Relaxed structures: Na2NiFeF7

In Na2NiFeF7, one Ni atom in 4 was replaced by Co, Ga or In. All runs used one cell of 44 atoms, in which the atoms and the lattice relaxed.

Na2NiFeF7 (Imma), spin-polarized, not the ground state, relaxed in r2SCAN:
{"group": "Imma", "cell": {"a": 7.188, "b": 10.253, "c": 7.438}, "sites": [["F", "4e", 0, 0.25, 0.1465], ["F", "8h", 0, 0.0915, 0.7311], ["F", "16j", 0.201, 0.1163, 0.4371], ["Fe", "4b", 0, 0, 0.5], ["Na", "4a", 0, 0, 0], ["Na", "4d", 0.25, 0.25, 0.75], ["Ni", "4c", 0.25, 0.25, 0.25]]}

Co substituting for Ni in Na2NiFeF7 (Imma), 1 in 4, spin-polarized, not the ground state, relaxed in r2SCAN:
{"group": "P2/m", "cell": {"a": 7.195, "b": 10.263, "c": 7.455, "beta": 90.21}, "sites": [["Co", "1b", 0, 0.5, 0], ["F", "2m", 0.2497, 0, 0.3962], ["F", "2n", 0.2502, 0.5, 0.1022], ["F", "4o", 0.0494, 0.1333, 0.6866], ["F", "4o", 0.0497, 0.3665, 0.8091], ["F", "4o", 0.2499, 0.1588, 0.9808], ["F", "4o", 0.2516, 0.3408, 0.5179], ["F", "4o", 0.4511, 0.3662, 0.8135], ["F", "4o", 0.4515, 0.1331, 0.6873], ["Fe", "4o", 0.2505, 0.2499, 0.7492], ["Na", "1a", 0, 0, 0], ["Na", "1d", 0.5, 0, 0], ["Na", "1f", 0, 0.5, 0.5], ["Na", "1h", 0.5, 0.5, 0.5], ["Na", "4o", 0.2509, 0.2449, 0.2529], ["Ni", "1c", 0, 0, 0.5], ["Ni", "1e", 0.5, 0.5, 0], ["Ni", "1g", 0.5, 0, 0.5]]}

Co substituting for Ni in Na2NiFeF7 (Imma), 1 in 4, spin-polarized, not the ground state, relaxed in PBEsol:
{"group": "P2/m", "cell": {"a": 7.208, "b": 10.268, "c": 7.46, "beta": 90.34}, "sites": [["Co", "1b", 0, 0.5, 0], ["F", "2m", 0.2494, 0, 0.3963], ["F", "2n", 0.2481, 0.5, 0.0959], ["F", "4o", 0.049, 0.1332, 0.6843], ["F", "4o", 0.0501, 0.3668, 0.8144], ["F", "4o", 0.2502, 0.3424, 0.519], ["F", "4o", 0.2508, 0.1573, 0.9807], ["F", "4o", 0.4528, 0.1326, 0.6851], ["F", "4o", 0.4544, 0.3666, 0.8147], ["Fe", "4o", 0.2514, 0.25, 0.7499], ["Na", "1a", 0, 0, 0], ["Na", "1d", 0.5, 0, 0], ["Na", "1f", 0, 0.5, 0.5], ["Na", "1h", 0.5, 0.5, 0.5], ["Na", "4o", 0.251, 0.2407, 0.2561], ["Ni", "1c", 0, 0, 0.5], ["Ni", "1e", 0.5, 0.5, 0], ["Ni", "1g", 0.5, 0, 0.5]]}

Ga substituting for Ni in Na2NiFeF7 (Imma), 1 in 4, spin-polarized, not the ground state, relaxed in r2SCAN:
{"group": "P2/m", "cell": {"a": 7.245, "b": 10.243, "c": 7.386, "beta": 90.28}, "sites": [["F", "2m", 0.2491, 0, 0.3972], ["F", "2n", 0.2411, 0.5, 0.0858], ["F", "4o", 0.0472, 0.1354, 0.6886], ["F", "4o", 0.0481, 0.3715, 0.8225], ["F", "4o", 0.2448, 0.344, 0.5212], ["F", "4o", 0.2507, 0.1576, 0.9848], ["F", "4o", 0.4548, 0.1323, 0.6892], ["F", "4o", 0.4595, 0.3676, 0.8098], ["Fe", "4o", 0.2543, 0.2493, 0.7524], ["Ga", "1b", 0, 0.5, 0], ["Na", "1a", 0, 0, 0], ["Na", "1d", 0.5, 0, 0], ["Na", "1f", 0, 0.5, 0.5], ["Na", "1h", 0.5, 0.5, 0.5], ["Na", "4o", 0.2527, 0.2313, 0.2653], ["Ni", "1c", 0, 0, 0.5], ["Ni", "1e", 0.5, 0.5, 0], ["Ni", "1g", 0.5, 0, 0.5]]}

Ga substituting for Ni in Na2NiFeF7 (Imma), 1 in 4, spin-polarized, not the ground state, relaxed in PBEsol:
{"group": "P2/m", "cell": {"a": 7.253, "b": 10.25, "c": 7.412, "beta": 90.35}, "sites": [["F", "2m", 0.249, 0, 0.3972], ["F", "2n", 0.2422, 0.5, 0.0879], ["F", "4o", 0.0475, 0.3709, 0.8222], ["F", "4o", 0.0477, 0.135, 0.6865], ["F", "4o", 0.2456, 0.3441, 0.5222], ["F", "4o", 0.2507, 0.1571, 0.9832], ["F", "4o", 0.4559, 0.1323, 0.6873], ["F", "4o", 0.459, 0.3674, 0.8121], ["Fe", "4o", 0.255, 0.2487, 0.7516], ["Ga", "1b", 0, 0.5, 0], ["Na", "1a", 0, 0, 0], ["Na", "1d", 0.5, 0, 0], ["Na", "1f", 0, 0.5, 0.5], ["Na", "1h", 0.5, 0.5, 0.5], ["Na", "4o", 0.2514, 0.233, 0.264], ["Ni", "1c", 0, 0, 0.5], ["Ni", "1e", 0.5, 0.5, 0], ["Ni", "1g", 0.5, 0, 0.5]]}

In substituting for Ni in Na2NiFeF7 (Imma), 1 in 4, spin-polarized, not the ground state, relaxed in r2SCAN:
{"group": "P2/m", "cell": {"a": 7.323, "b": 10.349, "c": 7.437, "beta": 90.57}, "sites": [["F", "2m", 0.2492, 0, 0.4008], ["F", "2n", 0.2563, 0.5, 0.1092], ["F", "4o", 0.0453, 0.3636, 0.8034], ["F", "4o", 0.049, 0.1315, 0.6876], ["F", "4o", 0.2489, 0.1571, 0.9822], ["F", "4o", 0.2509, 0.3388, 0.5173], ["F", "4o", 0.4445, 0.3676, 0.8155], ["F", "4o", 0.4578, 0.1311, 0.69], ["Fe", "4o", 0.2548, 0.2448, 0.7471], ["In", "1b", 0, 0.5, 0], ["Na", "1a", 0, 0, 0], ["Na", "1d", 0.5, 0, 0], ["Na", "1f", 0, 0.5, 0.5], ["Na", "1h", 0.5, 0.5, 0.5], ["Na", "4o", 0.2504, 0.2266, 0.2646], ["Ni", "1c", 0, 0, 0.5], ["Ni", "1e", 0.5, 0.5, 0], ["Ni", "1g", 0.5, 0, 0.5]]}

In substituting for Ni in Na2NiFeF7 (Imma), 1 in 4, spin-polarized, not the ground state, relaxed in PBEsol:
{"group": "P2/m", "cell": {"a": 7.329, "b": 10.354, "c": 7.461, "beta": 90.62}, "sites": [["F", "2m", 0.2491, 0, 0.4001], ["F", "2n", 0.2574, 0.5, 0.1098], ["F", "4o", 0.0442, 0.363, 0.8035], ["F", "4o", 0.0498, 0.1313, 0.6855], ["F", "4o", 0.249, 0.1567, 0.981], ["F", "4o", 0.2518, 0.3393, 0.5189], ["F", "4o", 0.4446, 0.3676, 0.8177], ["F", "4o", 0.4584, 0.1311, 0.6883], ["Fe", "4o", 0.2554, 0.2444, 0.7469], ["In", "1b", 0, 0.5, 0], ["Na", "1a", 0, 0, 0], ["Na", "1d", 0.5, 0, 0], ["Na", "1f", 0, 0.5, 0.5], ["Na", "1h", 0.5, 0.5, 0.5], ["Na", "4o", 0.2496, 0.2277, 0.2645], ["Ni", "1c", 0, 0, 0.5], ["Ni", "1e", 0.5, 0.5, 0], ["Ni", "1g", 0.5, 0, 0.5]]}
